Na3LiMn2O6 (P-31m)

The starting structure is that of LiAg3Ru2O6 (C2/m), with Ru replaced by Mn, and Ag replaced by Na.

VASP relaxed the atoms and the lattice in PBE+U, with PBE PAW potentials (Li_sv, O, Na_pv, Mn_pv), a 520 eV cutoff, Gaussian smearing of 0.05 eV, U = 3.9 eV on Mn d and 6×6×6 k-points along the computed cell's own vectors. r2SCAN was run once at that geometry, with no U, from the same starting spins. The spins are collinear and spin–orbit coupling is left out, so no moment has an orbital part. An atom's moment is the part within a sphere round it, so the atoms' moments needn't add up to the cell's. In a test, such moments on V to Ni lay typically 0.2 to 0.4 μB from measured ordered moments. In a test, a search of spin orders like the one below ended with antiparallel spins for three in four known antiferromagnets, and with parallel ones for seven in eight ferromagnets.

Computing times, on virtual CPUs of a shared Intel Xeon server
Method | k-points | Work | Runs | Total CPU time
PBE+U (VASP) | 6×6×6 | 1 cell of 12 atoms, relaxed | 6 | 42 min
r2SCAN (VASP) | 6×6×6 | 1 cell of 12 atoms, fixed geometry | 1 | 12 min
A total includes any relaxation, mostly from another method's geometry, and further runs for band edges, spin states, other properties or references, whose cells and meshes can differ.

The atoms moved far, or the cell changed much in shape, as it relaxed. So its bonds may not be those of the starting structure. The PBE+U formation energy is against the pure elements, each relaxed by the same method but with no U on Mn. It includes the fitted corrections of Wang et al. (2021) that the Materials Project uses: −0.687 eV for each O and −1.668 eV for each Mn. In a test on known compounds, such values lay typically 0.05 eV per atom from measured enthalpies, and over 0.18 in one case of ten. It doesn't show whether the crystal is stable against other compounds.

The crystal is trigonal (P-31m). Its 12-atom cell in fractional coordinates:
a, b, c = 5.102, 5.102, 7.515 Å; α, β, γ = 109.84°, 109.84°, 120°
Li 0 0 0
O 0.5543 0.5543 0.1943
O 0.4457 0.4457 0.8057
O 0.1943 0.8342 0.1943
O 0.1658 0.8057 0.8057
O 0.8057 0.1658 0.8057
O 0.8342 0.1943 0.1943
Na 0.1667 0.8333 0.5
Na 0.8333 0.1667 0.5
Na 0.5 0.5 0.5
Mn 0.6667 0.3333 0
Mn 0.3333 0.6667 0

Spin moments in μB, in the same order of atoms:
PBE+U: 0.00 −0.07 −0.07 −0.07 −0.07 −0.07 −0.07 0.00 0.00 0.00 3.16 3.16
r2SCAN: 0.00 0.00 0.00 0.00 0.00 0.00 0.00 0.00 0.00 0.00 2.92 2.92

Net spin moment of the 12-atom cell: PBE+U gives 6.00 μB, r2SCAN gives 5.99 μB
Formation energy: PBE+U gives −1.958 eV/atom
Volume: PBE+U gives 10.37 Å³ per atom

In PBE+U the state given has parallel spins, and a gap at the computed k-points. Its spins started with sizes of 5 μB on Mn. The crystal was first relaxed from a start with parallel spins, and two other patterns of signs were then tried at that geometry. The first state is the one given. The nearest other had antiparallel spins that cancel, and lay within 1 meV per atom of Mn of it, above or below. So small a difference leaves the true order open. The relaxation kept the symmetry of the atoms and their starting spins. Any distortions of under 0.02 Å were then averaged out. The crystal started in the space group C2/m and ended in P-31m.